Relaxed structures: GeSi3C3Sn

Hydrostatic pressure was applied to GeSi3C3Sn. The atoms and the lattice relaxed at each pressure.

GeSi3C3Sn (P3m1), unstable to distortion according to a learned potential, relaxed in r2SCAN+rVV10 (VASP):
{"group": "P3m1", "cell": {"a": 3.204, "c": 25.246}, "sites": [["C", "1a", 0, 0, 0.34], ["C", "1a", 0, 0, 0.5393], ["C", "1a", 0, 0, 0.8738], ["C", "1c", "2/3", "1/3", 0.0005], ["C", "1c", "2/3", "1/3", 0.2411], ["C", "1c", "2/3", "1/3", 0.4395], ["Ge", "1a", 0, 0, 0.1151], ["Ge", "1c", "2/3", "1/3", 0.6623], ["Si", "1a", 0, 0, 0.0189], ["Si", "1a", 0, 0, 0.2658], ["Si", "1a", 0, 0, 0.4649], ["Si", "1c", "2/3", "1/3", 0.1668], ["Si", "1c", "2/3", "1/3", 0.3654], ["Si", "1c", "2/3", "1/3", 0.5646], ["Sn", "1a", 0, 0, 0.7846], ["Sn", "1c", "2/3", "1/3", 0.9076]]}

GeSi3C3Sn (P3m1), unstable to distortion according to a learned potential, relaxed in LDA (CP2K):
{"group": "P3m1", "cell": {"a": 3.172, "c": 24.947}, "sites": [["C", "1a", 0, 0, 0.3402], ["C", "1a", 0, 0, 0.5406], ["C", "1a", 0, 0, 0.8742], ["C", "1c", "2/3", "1/3", 0.2408], ["C", "1c", "2/3", "1/3", 0.4403], ["C", "1c", "2/3", "1/3", 0.9985], ["Ge", "1a", 0, 0, 0.1138], ["Ge", "1c", "2/3", "1/3", 0.6642], ["Si", "1a", 0, 0, 0.0173], ["Si", "1a", 0, 0, 0.2655], ["Si", "1a", 0, 0, 0.4657], ["Si", "1c", "2/3", "1/3", 0.1661], ["Si", "1c", "2/3", "1/3", 0.3657], ["Si", "1c", "2/3", "1/3", 0.5659], ["Sn", "1a", 0, 0, 0.785], ["Sn", "1c", "2/3", "1/3", 0.9062]]}

GeSi3C3Sn (P3m1), at 1 GPa, relaxed in rev-vdW-DF2 (VASP):
{"group": "P3m1", "cell": {"a": 3.209, "c": 25.305}, "sites": [["C", "1a", 0, 0, 0.3404], ["C", "1a", 0, 0, 0.5399], ["C", "1a", 0, 0, 0.8725], ["C", "1c", "2/3", "1/3", 0], ["C", "1c", "2/3", "1/3", 0.2415], ["C", "1c", "2/3", "1/3", 0.44], ["Ge", "1a", 0, 0, 0.1147], ["Ge", "1c", "2/3", "1/3", 0.6633], ["Si", "1a", 0, 0, 0.0184], ["Si", "1a", 0, 0, 0.266], ["Si", "1a", 0, 0, 0.4653], ["Si", "1c", "2/3", "1/3", 0.167], ["Si", "1c", "2/3", "1/3", 0.3657], ["Si", "1c", "2/3", "1/3", 0.5652], ["Sn", "1a", 0, 0, 0.783], ["Sn", "1c", "2/3", "1/3", 0.907]]}

GeSi3C3Sn (P3m1), at 2 GPa, relaxed in rev-vdW-DF2 (VASP):
{"group": "P3m1", "cell": {"a": 3.201, "c": 25.223}, "sites": [["C", "1a", 0, 0, 0.3406], ["C", "1a", 0, 0, 0.5404], ["C", "1a", 0, 0, 0.8718], ["C", "1c", "2/3", "1/3", 0.2415], ["C", "1c", "2/3", "1/3", 0.4404], ["C", "1c", "2/3", "1/3", 0.9996], ["Ge", "1a", 0, 0, 0.1144], ["Ge", "1c", "2/3", "1/3", 0.6638], ["Si", "1a", 0, 0, 0.0181], ["Si", "1a", 0, 0, 0.2661], ["Si", "1a", 0, 0, 0.4657], ["Si", "1c", "2/3", "1/3", 0.1669], ["Si", "1c", "2/3", "1/3", 0.366], ["Si", "1c", "2/3", "1/3", 0.5657], ["Sn", "1a", 0, 0, 0.7823], ["Sn", "1c", "2/3", "1/3", 0.9067]]}

GeSi3C3Sn (P3m1), at 3 GPa, relaxed in rev-vdW-DF2 (VASP):
{"group": "P3m1", "cell": {"a": 3.192, "c": 25.146}, "sites": [["C", "1a", 0, 0, 0.3408], ["C", "1a", 0, 0, 0.5409], ["C", "1a", 0, 0, 0.8712], ["C", "1c", "2/3", "1/3", 0.2415], ["C", "1c", "2/3", "1/3", 0.4407], ["C", "1c", "2/3", "1/3", 0.9992], ["Ge", "1a", 0, 0, 0.114], ["Ge", "1c", "2/3", "1/3", 0.6644], ["Si", "1a", 0, 0, 0.0177], ["Si", "1a", 0, 0, 0.2662], ["Si", "1a", 0, 0, 0.4661], ["Si", "1c", "2/3", "1/3", 0.1668], ["Si", "1c", "2/3", "1/3", 0.3662], ["Si", "1c", "2/3", "1/3", 0.5662], ["Sn", "1a", 0, 0, 0.7817], ["Sn", "1c", "2/3", "1/3", 0.9063]]}

GeSi3C3Sn (P3m1), at 4 GPa, relaxed in rev-vdW-DF2 (VASP):
{"group": "P3m1", "cell": {"a": 3.184, "c": 25.081}, "sites": [["C", "1a", 0, 0, 0.341], ["C", "1a", 0, 0, 0.5413], ["C", "1a", 0, 0, 0.8707], ["C", "1c", "2/3", "1/3", 0.2416], ["C", "1c", "2/3", "1/3", 0.441], ["C", "1c", "2/3", "1/3", 0.9989], ["Ge", "1a", 0, 0, 0.1137], ["Ge", "1c", "2/3", "1/3", 0.6647], ["Si", "1a", 0, 0, 0.0175], ["Si", "1a", 0, 0, 0.2662], ["Si", "1a", 0, 0, 0.4664], ["Si", "1c", "2/3", "1/3", 0.1668], ["Si", "1c", "2/3", "1/3", 0.3663], ["Si", "1c", "2/3", "1/3", 0.5666], ["Sn", "1a", 0, 0, 0.7812], ["Sn", "1c", "2/3", "1/3", 0.9061]]}

GeSi3C3Sn (P3m1), at 4 GPa, relaxed in LDA (CP2K):
{"group": "P3m1", "cell": {"a": 3.141, "c": 24.664}, "sites": [["C", "1a", 0, 0, 0.341], ["C", "1a", 0, 0, 0.5425], ["C", "1a", 0, 0, 0.8719], ["C", "1c", "2/3", "1/3", 0.2409], ["C", "1c", "2/3", "1/3", 0.4416], ["C", "1c", "2/3", "1/3", 0.9968], ["Ge", "1a", 0, 0, 0.1124], ["Ge", "1c", "2/3", "1/3", 0.6661], ["Si", "1a", 0, 0, 0.016], ["Si", "1a", 0, 0, 0.2658], ["Si", "1a", 0, 0, 0.4671], ["Si", "1c", "2/3", "1/3", 0.1659], ["Si", "1c", "2/3", "1/3", 0.3665], ["Si", "1c", "2/3", "1/3", 0.5679], ["Sn", "1a", 0, 0, 0.7827], ["Sn", "1c", "2/3", "1/3", 0.9049]]}
